Relaxed structures: ScAl4N5

Biaxial strain was applied to ScAl4N5 in the (001) plane. Positive strain is tensile. Indices refer to the conventional cell of the ordered crystal (Immm). On the cubic axes of the simpler crystal in which Al and Sc aren't told apart, (001) is of the type {110}. The atoms and the rest of the lattice relaxed, so that the only stress is the imposed one.

ScAl4N5 (Immm), relaxed in LAK (VASP):
{"group": "Immm", "cell": {"a": 2.92, "b": 4.215, "c": 14.653}, "sites": [["Al", "4j", 0, 0.5, 0.2027], ["Al", "4j", 0, 0.5, 0.3961], ["N", "2a", 0, 0, 0], ["N", "4i", 0, 0, 0.1995], ["N", "4i", 0, 0, 0.3897], ["Sc", "2d", 0, 0.5, 0]]}

ScAl4N5 (Immm), -1.2% biaxial strain in the (001) plane, relaxed in r2SCAN (VASP):
{"group": "Immm", "cell": {"a": 2.877, "b": 4.149, "c": 14.668}, "sites": [["Al", "4j", 0, 0.5, 0.2026], ["Al", "4j", 0, 0.5, 0.3961], ["N", "2a", 0, 0, 0], ["N", "4i", 0, 0, 0.1997], ["N", "4i", 0, 0, 0.39], ["Sc", "2d", 0, 0.5, 0]]}

ScAl4N5 (Immm), -1.2% biaxial strain in the (001) plane, relaxed in PBEsol (VASP):
{"group": "Immm", "cell": {"a": 2.881, "b": 4.148, "c": 14.665}, "sites": [["Al", "4j", 0, 0.5, 0.2024], ["Al", "4j", 0, 0.5, 0.3967], ["N", "2a", 0, 0, 0], ["N", "4i", 0, 0, 0.1996], ["N", "4i", 0, 0, 0.3908], ["Sc", "2d", 0, 0.5, 0]]}

ScAl4N5 (Immm), -1.2% biaxial strain in the (001) plane, relaxed in LAK (VASP):
{"group": "Immm", "cell": {"a": 2.884, "b": 4.164, "c": 14.713}, "sites": [["Al", "4j", 0, 0.5, 0.2027], ["Al", "4j", 0, 0.5, 0.3958], ["N", "2a", 0, 0, 0], ["N", "4i", 0, 0, 0.1997], ["N", "4i", 0, 0, 0.3896], ["Sc", "2d", 0, 0.5, 0]]}

ScAl4N5 (Immm), -2.4% biaxial strain in the (001) plane, relaxed in r2SCAN (VASP):
{"group": "Immm", "cell": {"a": 2.842, "b": 4.099, "c": 14.736}, "sites": [["Al", "4j", 0, 0.5, 0.2026], ["Al", "4j", 0, 0.5, 0.3958], ["N", "2a", 0, 0, 0], ["N", "4i", 0, 0, 0.1998], ["N", "4i", 0, 0, 0.3899], ["Sc", "2d", 0, 0.5, 0]]}

ScAl4N5 (Immm), -2.4% biaxial strain in the (001) plane, relaxed in PBEsol (VASP):
{"group": "Immm", "cell": {"a": 2.846, "b": 4.097, "c": 14.737}, "sites": [["Al", "4j", 0, 0.5, 0.2025], ["Al", "4j", 0, 0.5, 0.3964], ["N", "2a", 0, 0, 0], ["N", "4i", 0, 0, 0.1997], ["N", "4i", 0, 0, 0.3906], ["Sc", "2d", 0, 0.5, 0]]}

ScAl4N5 (Immm), -2.4% biaxial strain in the (001) plane, relaxed in LAK (VASP):
{"group": "Immm", "cell": {"a": 2.849, "b": 4.114, "c": 14.781}, "sites": [["Al", "4j", 0, 0.5, 0.2028], ["Al", "4j", 0, 0.5, 0.3955], ["N", "2a", 0, 0, 0], ["N", "4i", 0, 0, 0.1998], ["N", "4i", 0, 0, 0.3895], ["Sc", "2d", 0, 0.5, 0]]}

ScAl4N5 (Immm), -3.6% biaxial strain in the (001) plane, relaxed in r2SCAN (VASP):
{"group": "Immm", "cell": {"a": 2.807, "b": 4.049, "c": 14.812}, "sites": [["Al", "4j", 0, 0.5, 0.2027], ["Al", "4j", 0, 0.5, 0.3955], ["N", "2a", 0, 0, 0], ["N", "4i", 0, 0, 0.2], ["N", "4i", 0, 0, 0.3898], ["Sc", "2d", 0, 0.5, 0]]}

ScAl4N5 (Immm), -3.6% biaxial strain in the (001) plane, relaxed in PBEsol (VASP):
{"group": "Immm", "cell": {"a": 2.811, "b": 4.047, "c": 14.817}, "sites": [["Al", "4j", 0, 0.5, 0.2026], ["Al", "4j", 0, 0.5, 0.3962], ["N", "2a", 0, 0, 0], ["N", "4i", 0, 0, 0.1999], ["N", "4i", 0, 0, 0.3905], ["Sc", "2d", 0, 0.5, 0]]}

ScAl4N5 (Immm), -3.6% biaxial strain in the (001) plane, relaxed in LAK (VASP):
{"group": "Immm", "cell": {"a": 2.814, "b": 4.063, "c": 14.858}, "sites": [["Al", "4j", 0, 0.5, 0.2029], ["Al", "4j", 0, 0.5, 0.3952], ["N", "2a", 0, 0, 0], ["N", "4i", 0, 0, 0.2], ["N", "4i", 0, 0, 0.3894], ["Sc", "2d", 0, 0.5, 0]]}

ScAl4N5 (Immm), -3.6% biaxial strain in the (001) plane, other dimensions held, relaxed in r2SCAN (VASP):
{"group": "Immm", "cell": {"a": 2.807, "b": 4.049, "c": 14.603}, "sites": [["Al", "4j", 0, 0.5, 0.2029], ["Al", "4j", 0, 0.5, 0.396], ["N", "2a", 0, 0, 0], ["N", "4i", 0, 0, 0.1998], ["N", "4i", 0, 0, 0.3899], ["Sc", "2d", 0, 0.5, 0]]}

ScAl4N5 (Immm), -3.6% biaxial strain in the (001) plane, other dimensions held, relaxed in PBEsol (VASP):
{"group": "Immm", "cell": {"a": 2.811, "b": 4.047, "c": 14.6}, "sites": [["Al", "4j", 0, 0.5, 0.2027], ["Al", "4j", 0, 0.5, 0.3966], ["N", "2a", 0, 0, 0], ["N", "4i", 0, 0, 0.1997], ["N", "4i", 0, 0, 0.3905], ["Sc", "2d", 0, 0.5, 0]]}

ScAl4N5 (Immm), -3.6% biaxial strain in the (001) plane, other dimensions held, relaxed in LAK (VASP):
{"group": "Immm", "cell": {"a": 2.814, "b": 4.063, "c": 14.652}, "sites": [["Al", "4j", 0, 0.5, 0.203], ["Al", "4j", 0, 0.5, 0.3957], ["N", "2a", 0, 0, 0], ["N", "4i", 0, 0, 0.1998], ["N", "4i", 0, 0, 0.3894], ["Sc", "2d", 0, 0.5, 0]]}
